Relaxed structures: GeSi7

In GeSi7, every Ge atom was replaced by C or Sn. Each began in the structure of GeSi7, and the atoms and the lattice relaxed within its symmetry.

SnSi7 (Amm2), relaxed in PBE (VASP):
{"group": "Amm2", "cell": {"a": 3.963, "b": 7.944, "c": 11.247}, "sites": [["Si", "2a", 0, 0, 0.3888], ["Si", "2a", 0, 0, 0.8742], ["Si", "2b", 0.5, 0, 0.7491], ["Si", "4d", 0, 0.2497, 0.5002], ["Si", "4e", 0.5, 0.2374, 0.6189], ["Sn", "2b", 0.5, 0, 0.2497]]}

SnSi7 (Amm2), held on the lattice of GeSi7, relaxed in PBE (VASP):
{"group": "Amm2", "cell": {"a": 3.89, "b": 7.778, "c": 10.992}, "sites": [["Si", "2a", 0, 0, 0.3894], ["Si", "2a", 0, 0, 0.874], ["Si", "2b", 0.5, 0, 0.7496], ["Si", "4d", 0, 0.2489, 0.0003], ["Si", "4e", 0.5, 0.2369, 0.6185], ["Sn", "2b", 0.5, 0, 0.2495]]}
